Relaxed structures: Li2CrO3

Films of Li2CrO3 with (010) faces were cut to different thicknesses. Each has the bulk's composition, and bare surfaces. Indices refer to the conventional cell of the ordered crystal (Cc). On the cubic axes of the simpler crystal in which Li and Cr aren't told apart, (010) is of the type {110}. The in-plane lattice was held at the bulk's, and all atoms relaxed.

Li2CrO3 (Cc), spin-polarized, relaxed in PBE:
{"group": "Cc", "cell": {"a": 5.181, "b": 8.444, "c": 5.003, "beta": 113.33}, "sites": [["Cr", "4a", 0.0078, 0.0905, 0.5098], ["Li", "4a", 0.0084, 0.2542, 0.0086], ["Li", "4a", 0.0126, 0.4186, 0.5033], ["O", "4a", 0.2233, 0.0718, 0.2744], ["O", "4a", 0.2581, 0.2502, 0.7597], ["O", "4a", 0.2909, 0.4275, 0.2465]]}

The (010) surface of Li2CrO3 (Cc), 4.2 Å film, spin-polarized, relaxed in PBE:
12
Lattice="5.0024 0.0003 0 -2.0499 4.7565 0 0 0 16.0097" pbc="T T F"
O 3.603 0.117 5.988
Li -0.343 1.731 6
O 1.041 1.108 7.001
Cr 2.385 0.036 7.154
O -0.566 3.176 7.246
Li 2.869 4.292 7.263
Li 1.392 1.913 8.747
O 2.96 0.798 8.763
Cr 3.861 2.414 8.856
O 2.518 3.487 9.009
O 0.076 2.495 10.022
Li 1.133 4.11 10.01

The (010) surface of Li2CrO3 (Cc), 8.4 Å film, spin-polarized, relaxed in PBE:
24
Lattice="5.0024 0.0003 0 -2.0499 4.7565 0 0 0 20.2321" pbc="T T F"
O 1.182 4.272 5.56
O 0.94 1.006 6.506
Li -0.61 1.996 6.47
Cr 2.304 0.054 6.761
O -0.296 3.445 7.796
O 3.311 1.079 7.852
Li 1.48 2.259 8.078
Li -2.03 4.74 8.176
Cr -0.999 2.317 9.397
O 2.323 3.395 9.436
O 0.639 1.252 9.49
Li 0.63 4.618 9.482
O 3.141 1.252 10.742
Cr 1.503 2.317 10.835
O -0.178 3.395 10.796
Li -1.871 4.617 10.75
Li 0.471 4.74 12.056
Li 3.981 2.259 12.154
O 0.809 1.079 12.38
O 2.205 3.445 12.436
Cr 4.805 0.054 13.471
O 3.441 1.007 13.726
Li 1.891 1.996 13.762
O -1.319 4.272 14.672

The (010) surface of Li2CrO3 (Cc), 12.7 Å film, spin-polarized, relaxed in PBE:
36
Lattice="5.0024 0.0003 0 -2.0499 4.7565 0 0 0 24.4545" pbc="T T F"
O 1.135 4.28 5.546
O 0.921 1.011 6.502
Li -0.628 2 6.472
Cr 2.281 0.06 6.763
O 3.293 1.071 7.845
O -0.31 3.452 7.79
Li 1.451 2.272 8.09
Li -2.043 4.743 8.205
Cr 3.974 2.324 9.416
O 2.307 3.388 9.412
O 0.611 1.277 9.483
Li 0.624 4.624 9.487
O 3.096 1.289 10.713
O -0.175 3.395 10.715
Li -1.935 4.654 10.816
Cr 1.474 2.329 10.881
O 0.744 1.151 12.242
O 2.22 3.529 12.213
Li 0.468 4.709 12.193
Li 3.994 2.33 12.261
Li 1.591 2.276 13.639
Cr 2.95 4.707 13.573
O 3.351 1.017 13.74
O -0.43 3.667 13.742
O 0.831 1.009 15.043
Li -0.852 2.245 14.967
O 2.088 3.656 14.971
Cr 0.448 4.702 15.039
Li 1.484 2.364 16.249
Li 2.927 4.65 16.364
O -0.234 3.449 16.609
O 3.216 1.074 16.665
Cr 3.757 2.438 17.691
O 2.397 3.389 17.953
Li 0.848 4.378 17.982
O -0.341 1.902 18.909
